Ta3Ni (Pm-3m)

Ta3Ni was modelled from Mo3Ni (Pm-3m; itself made from Fe3Ni by substitution) by replacing Mo by Ta.

The geometry is from PBEsol (our DFT code, 420 eV cutoff) under symmetry constraints. Values from the machine-learned potential MACE-MPA-0 and PBE (VASP) follow a separate relaxation.

Computing times, on virtual CPUs of a shared Intel Xeon (Granite Rapids) server
Method | k-points | One run
PBEsol (our DFT code) | 10×10×10 | 17 s on 1 CPU
PBE (VASP) | 10×10×10 | not given
MACE-MPA-0 | n/a | under 1 s on 1 CPU
One run is the wall time to compute the 4-atom cell from scratch, at fixed geometry with those k-points, plus any analysis of its bands, orbitals and charges, which differs between methods.

A machine-learned potential finds that this structure, once disturbed, distorts and gains at least 85 meV per atom. The density of states is a broadened average over interpolated bands, and can be 20% or more from the value at the Fermi level itself. The properties listed below are for a state with no moment on Ni. The Fermi velocity is from interpolated bands, which at times puts it 10 to 20% too low.

Formation energy (eV/atom): PBEsol gives 0.079, MACE-MPA-0 gives 0.047, PBE gives 0.078
Volume per atom (Å³): PBEsol gives 15.99, MACE-MPA-0 gives 15.87, PBE gives 16.60
Density of states at E_F (states/eV per atom): PBEsol gives 1.16, PBE gives 1.18
Highest phonon at Γ (cm⁻¹): PBEsol gives 196, MACE-MPA-0 gives 122
Mean Fermi velocity (10⁵ m/s): PBEsol gives 3.7, PBE gives 3.5

It has no band gap in PBEsol, and the states at the Fermi level are mainly Ta d.

At 0 K, PBEsol finds it unstable against strain. In PBEsol it is unstable against its elements.

The crystal is cubic (Pm-3m). Its primitive cell in extended XYZ format, in Å:
4
Lattice="3.9991 0 0 0 3.9991 0 0 0 3.9991" pbc="T T T"
Ni 0 0 0
Ta 0 2 2
Ta 2 2 0
Ta 2 0 2